Relaxed structures: MgZnSn2O6

In MgZnSn2O6, every Sn atom was replaced by Si, Ge or Hf. Each began in the structure of MgZnSn2O6, and the atoms and the lattice relaxed within its symmetry.

MgZnGe2O6 (R3), held on the lattice of MgZnSn2O6, relaxed in PBE (GPAW):
{"group": "R3", "cell": {"a": 5.342, "c": 14.28}, "sites": [["Ge", "3a", 0, 0, 0.1583], ["Ge", "3a", 0, 0, 0.8405], ["Mg", "3a", 0, 0, 0.3636], ["O", "9b", 0.0107, 0.6438, 0.4332], ["O", "9b", 0.0475, 0.3509, 0.9134], ["Zn", "3a", 0, 0, 0.5976]]}
